Relaxed structures: KNaLi2S2

In KNaLi2S2, every Na atom was replaced by Rb or Cs. Each began in the structure of KNaLi2S2, and the atoms and the lattice relaxed within its symmetry.

KNaLi2S2 (P4mm), relaxed in r2SCAN (VASP):
{"group": "P4mm", "cell": {"a": 4.159, "c": 6.86}, "sites": [["K", "1a", 0, 0, 0.9987], ["Li", "2c", 0, 0.5, 0.6464], ["Na", "1b", 0.5, 0.5, 0.3257], ["S", "1a", 0, 0, 0.4457], ["S", "1b", 0.5, 0.5, 0.8392]]}

KNaLi2S2 (P4mm), relaxed in PBEsol (GPAW):
{"group": "P4mm", "cell": {"a": 4.149, "c": 6.793}, "sites": [["K", "1a", 0, 0, 0.9985], ["Li", "2c", 0, 0.5, 0.6475], ["Na", "1b", 0.5, 0.5, 0.317], ["S", "1a", 0, 0, 0.4452], ["S", "1b", 0.5, 0.5, 0.8462]]}

KNaLi2S2 (P4mm), relaxed in AM05 (VASP):
{"group": "P4mm", "cell": {"a": 4.155, "c": 6.958}, "sites": [["K", "1a", 0, 0, 0.9984], ["Li", "2c", 0, 0.5, 0.6462], ["Na", "1b", 0.5, 0.5, 0.3324], ["S", "1a", 0, 0, 0.4436], ["S", "1b", 0.5, 0.5, 0.8353]]}

KRbLi2S2 (P4mm), relaxed in r2SCAN (VASP):
{"group": "P4mm", "cell": {"a": 4.357, "c": 7.141}, "sites": [["K", "1a", 0, 0, 0.9828], ["Li", "2c", 0, 0.5, 0.6524], ["Rb", "1b", 0.5, 0.5, 0.3046], ["S", "1a", 0, 0, 0.4748], ["S", "1b", 0.5, 0.5, 0.8351]]}

KRbLi2S2 (P4mm), relaxed in PBEsol (GPAW):
{"group": "P4mm", "cell": {"a": 4.326, "c": 7.1}, "sites": [["K", "1a", 0, 0, 0.9827], ["Li", "2c", 0, 0.5, 0.6523], ["Rb", "1b", 0.5, 0.5, 0.3055], ["S", "1a", 0, 0, 0.4716], ["S", "1b", 0.5, 0.5, 0.8376]]}

KRbLi2S2 (P4mm), relaxed in AM05 (VASP):
{"group": "P4mm", "cell": {"a": 4.353, "c": 7.191}, "sites": [["K", "1a", 0, 0, 0.9782], ["Li", "2c", 0, 0.5, 0.6524], ["Rb", "1b", 0.5, 0.5, 0.3076], ["S", "1a", 0, 0, 0.4753], ["S", "1b", 0.5, 0.5, 0.8361]]}

KCsLi2S2 (P4mm), relaxed in PBEsol (GPAW):
{"group": "P4mm", "cell": {"a": 4.33, "c": 7.601}, "sites": [["Cs", "1b", 0.5, 0.5, 0.3007], ["K", "1a", 0, 0, 0.9585], ["Li", "2c", 0, 0.5, 0.6566], ["S", "1a", 0, 0, 0.4943], ["S", "1b", 0.5, 0.5, 0.8354]]}

KCsLi2S2 (P4mm), relaxed in AM05 (VASP):
{"group": "P4mm", "cell": {"a": 4.356, "c": 7.778}, "sites": [["Cs", "1b", 0.5, 0.5, 0.3051], ["K", "1a", 0, 0, 0.9495], ["Li", "2c", 0, 0.5, 0.657], ["S", "1a", 0, 0, 0.5], ["S", "1b", 0.5, 0.5, 0.8334]]}

KCsLi2S2 (P4mm), relaxed in mBEEF (VASP):
{"group": "P4mm", "cell": {"a": 4.368, "c": 7.795}, "sites": [["Cs", "1b", 0.5, 0.5, 0.3022], ["K", "1a", 0, 0, 0.9493], ["Li", "2c", 0, 0.5, 0.6566], ["S", "1a", 0, 0, 0.5062], ["S", "1b", 0.5, 0.5, 0.8312]]}
